Relaxed structures: NbW3Mo6

Films of NbW3Mo6 were cut with (010) or (100) faces. Each has the bulk's composition, and bare surfaces. Indices refer to the conventional cell of the ordered crystal (P21/m). The in-plane lattice was held at the bulk's, and all atoms relaxed.

The (100) surface of NbW3Mo6 (P21/m), 14.9 Å film, relaxed in r2SCAN:
40
Lattice="4.4773 0 0 0 9.5131 0 0 0 27.1155" pbc="T T F"
Nb 3.358 3.74 6.586
Mo 1.119 8.51 6.654
Mo 1.119 1.44 7.334
Mo 3.358 6.283 7.316
Mo 1.119 4.2 7.964
W 3.358 8.941 7.966
Mo 3.358 2.091 8.642
W 1.119 6.859 8.658
Mo 1.119 0.016 9.472
W 3.358 4.777 9.452
W 1.119 2.66 10.2
Mo 3.358 7.418 10.201
W 3.358 0.532 10.946
Mo 1.119 5.312 10.932
Mo 3.358 3.175 11.642
W 1.119 7.932 11.679
Mo 1.119 1.026 12.431
Mo 3.358 5.834 12.446
Nb 1.119 3.711 13.184
Mo 3.358 8.435 13.187
Nb 3.358 1.577 13.932
Mo 1.119 6.366 13.929
Mo 3.358 4.261 14.684
Mo 1.119 8.966 14.669
W 3.358 6.868 15.436
Mo 1.119 2.112 15.473
W 1.119 4.755 16.169
Mo 3.358 9.488 16.183
W 3.358 2.627 16.916
Mo 1.119 7.382 16.915
Mo 3.358 5.271 17.643
W 1.119 0.51 17.664
Mo 1.119 3.196 18.473
W 3.358 7.941 18.457
W 1.119 5.859 19.15
Mo 3.358 1.087 19.151
Mo 3.358 3.847 19.782
Mo 1.119 8.517 19.799
Nb 1.119 1.547 20.529
Mo 3.358 6.29 20.461

The (100) surface of NbW3Mo6 (P21/m), 14.9 Å film, relaxed in PBEsol:
40
Lattice="4.4497 0 0 0 9.4503 0 0 0 27.1155" pbc="T T F"
Nb 3.337 3.706 6.638
Mo 1.112 8.453 6.701
Mo 3.337 6.246 7.343
Mo 1.112 1.445 7.362
Mo 1.112 4.174 7.998
W 3.337 8.886 7.996
Mo 3.337 2.079 8.68
W 1.112 6.811 8.693
Mo 1.112 0.012 9.495
W 3.337 4.74 9.477
W 1.112 2.64 10.219
Mo 3.337 7.365 10.22
W 3.337 0.531 10.961
Mo 1.112 5.277 10.953
Mo 3.337 3.158 11.663
W 1.112 7.881 11.693
Mo 1.112 1.022 12.441
Mo 3.337 5.794 12.452
Nb 1.112 3.687 13.185
Mo 3.337 8.381 13.188
Nb 3.337 1.566 13.93
Mo 1.112 6.322 13.927
Mo 3.337 4.23 14.675
Mo 1.112 8.909 14.663
W 3.337 6.821 15.422
Mo 1.112 2.095 15.453
W 1.112 4.721 16.155
Mo 3.337 9.426 16.163
W 3.337 2.612 16.896
Mo 1.112 7.337 16.895
W 1.112 0.512 17.638
Mo 3.337 5.24 17.621
Mo 1.112 3.173 18.436
W 3.337 7.892 18.423
Mo 3.337 1.078 19.117
W 1.112 5.816 19.12
Mo 3.337 3.808 19.753
Mo 1.112 8.456 19.772
Mo 3.337 6.249 20.414
Nb 1.112 1.546 20.477
